Relaxed structures: Ti

Films of Ti with (0001) faces were cut to different thicknesses. Each has the bulk's composition, and bare surfaces. The in-plane lattice was held at the bulk's, and all atoms relaxed.

The (0001) surface of Ti (P63/mmc), 4.6 Å film, relaxed in PBE (VASP):
2
Lattice="2.9338 0 0 -1.4669 2.5408 0 0 0 15.3228" pbc="T T F"
Ti 1.467 0.847 6.635
Ti 0 1.694 8.687

The (0001) surface of Ti (P63/mmc), 9.3 Å film, relaxed in PBE (VASP):
4
Lattice="2.9338 0 0 -1.4669 2.5408 0 0 0 19.9685" pbc="T T F"
Ti 1.467 0.847 6.611
Ti 0 1.694 8.762
Ti 1.467 0.847 11.206
Ti 0 1.694 13.358

The (0001) surface of Ti (P63/mmc), 13.9 Å film, relaxed in PBE (VASP):
6
Lattice="2.9338 0 0 -1.4669 2.5408 0 0 0 24.6142" pbc="T T F"
Ti 1.467 0.847 6.609
Ti 0 1.694 8.771
Ti 1.467 0.847 11.164
Ti 0 1.694 13.45
Ti 1.467 0.847 15.843
Ti 0 1.694 18.005

The (0001) surface of Ti (P63/mmc), 18.6 Å film, relaxed in PBE (VASP):
8
Lattice="2.9338 0 0 -1.4669 2.5408 0 0 0 29.2599" pbc="T T F"
Ti 1.467 0.847 6.608
Ti 0 1.694 8.769
Ti 1.467 0.847 11.159
Ti 0 1.694 13.468
Ti 1.467 0.847 15.792
Ti 0 1.694 18.101
Ti 1.467 0.847 20.491
Ti 0 1.694 22.651
